Relaxed structures: LaRhAl2

Films of LaRhAl2 were cut with (001) or (110) faces. Each has the bulk's composition, and bare surfaces. Indices refer to the conventional cell of the ordered crystal (Cmcm). The in-plane lattice was held at the bulk's, and all atoms relaxed.

LaRhAl2 (Cmcm), relaxed in PBEsol:
{"group": "Cmcm", "cell": {"a": 4.272, "b": 10.212, "c": 7.278}, "sites": [["Al", "8f", 0, 0.3367, 0.5558], ["La", "4c", 0, 0.0579, 0.75], ["Rh", "4c", 0, 0.2094, 0.25]]}

LaRhAl2 (Cmcm), relaxed in r2SCAN+SOC:
{"group": "Cmcm", "cell": {"a": 4.274, "b": 10.621, "c": 7.291}, "sites": [["Al", "8f", 0, 0.328, 0.5575], ["La", "4c", 0, 0.0528, 0.75], ["Rh", "4c", 0, 0.2108, 0.25]]}

The (001) surface of LaRhAl2 (Cmcm), 10.9 Å film, relaxed in r2SCAN:
12
Lattice="4.2766 0 0 -2.1383 5.3025 0 0 0 23.1047" pbc="T T F"
Al 2.138 1.774 6.687
La 2.138 4.739 7.841
Rh 0 2.199 7.874
Al 2.138 1.814 9.37
Al 0 3.473 10.127
La 0 0.541 11.552
Rh 2.138 3.044 11.552
Al 0 3.473 12.978
Al 2.138 1.814 13.735
Rh 0 2.199 15.23
La 2.138 4.739 15.263
Al 2.138 1.774 16.417

The (001) surface of LaRhAl2 (Cmcm), 10.9 Å film, relaxed in PBEsol:
12
Lattice="4.272 0 0 -2.136 5.1061 0 0 0 23.1047" pbc="T T F"
Al 2.136 1.633 6.686
Rh 0 2.138 7.891
La 2.136 4.523 7.864
Al 2.136 1.67 9.386
Al 0 3.459 10.125
La 0 0.599 11.552
Rh 2.136 2.971 11.552
Al 0 3.459 12.979
Al 2.136 1.67 13.719
Rh 0 2.138 15.213
La 2.136 4.523 15.241
Al 2.136 1.633 16.418

The (001) surface of LaRhAl2 (Cmcm), 10.9 Å film, relaxed in r2SCAN+SOC:
12
Lattice="4.2729 0 0 -2.1364 5.3101 0 0 0 23.1047" pbc="T T F"
Al 2.136 1.778 6.688
La 2.136 4.745 7.843
Rh 0 2.204 7.874
Al 2.136 1.817 9.37
Al 0 3.476 10.127
La 0 0.541 11.552
Rh 2.136 3.045 11.552
Al 0 3.476 12.977
Al 2.136 1.817 13.734
Rh 0 2.204 15.231
La 2.136 4.745 15.261
Al 2.136 1.778 16.417

The (110) surface of LaRhAl2 (Cmcm), 11.8 Å film, relaxed in r2SCAN:
24
Lattice="7.2962 0 0 0 5.717 0 0 0 23.536" pbc="T T F"
Al 4.096 4.761 6.655
Al 6.848 4.761 6.655
Rh 1.824 3.785 7.13
La 5.472 2.044 7.501
La 1.824 1.177 7.825
Rh 5.472 5.371 8.789
Al 0.427 4.128 9.171
Al 3.221 4.128 9.171
Al 4.019 0.969 10.456
Al 6.925 0.969 10.456
Rh 1.824 5.432 10.921
La 5.472 3.964 11.466
La 1.824 2.848 12.07
Rh 5.472 1.38 12.615
Al 0.371 0.127 13.08
Al 3.277 0.127 13.08
Al 4.075 2.684 14.365
Al 6.869 2.684 14.365
Rh 1.824 1.441 14.747
La 5.472 5.635 15.711
La 1.824 4.768 16.035
Rh 5.472 3.027 16.406
Al 0.448 2.051 16.881
Al 3.2 2.051 16.881

The (110) surface of LaRhAl2 (Cmcm), 11.8 Å film, relaxed in PBEsol:
24
Lattice="7.2775 0 0 0 5.5348 0 0 0 23.536" pbc="T T F"
Al 4.078 4.556 6.668
Al 6.839 4.556 6.668
Rh 1.819 3.602 7.168
La 5.458 1.899 7.5
La 1.819 1.002 7.86
Rh 5.458 5.113 8.831
Al 0.408 3.84 9.216
Al 3.231 3.84 9.216
Al 3.995 0.981 10.425
Al 6.922 0.981 10.425
Rh 1.819 5.22 10.933
La 5.458 3.872 11.471
La 1.819 2.723 12.065
Rh 5.458 1.375 12.603
Al 0.356 0.079 13.111
Al 3.283 0.079 13.111
Al 4.047 2.756 14.32
Al 6.87 2.756 14.32
Rh 1.819 1.482 14.705
La 5.458 0.059 15.676
La 1.819 4.696 16.036
Rh 5.458 2.993 16.368
Al 0.439 2.039 16.868
Al 3.2 2.039 16.868

The (110) surface of LaRhAl2 (Cmcm), 11.8 Å film, relaxed in r2SCAN+SOC:
24
Lattice="7.2933 0 0 0 5.7232 0 0 0 23.536" pbc="T T F"
Al 4.093 4.773 6.658
Al 6.847 4.773 6.658
Rh 1.823 3.795 7.13
La 5.47 2.057 7.504
La 1.823 1.182 7.832
Rh 5.47 5.38 8.787
Al 0.427 4.137 9.172
Al 3.219 4.137 9.172
Al 4.02 0.971 10.457
Al 6.92 0.971 10.457
Rh 1.823 5.442 10.92
La 5.47 3.97 11.467
La 1.823 2.85 12.069
Rh 5.47 1.377 12.616
Al 0.373 0.125 13.078
Al 3.274 0.125 13.078
Al 4.074 2.683 14.364
Al 6.866 2.683 14.364
Rh 1.823 1.439 14.749
La 5.47 5.637 15.704
La 1.823 4.763 16.032
Rh 5.47 3.025 16.406
Al 0.447 2.047 16.878
Al 3.2 2.047 16.878
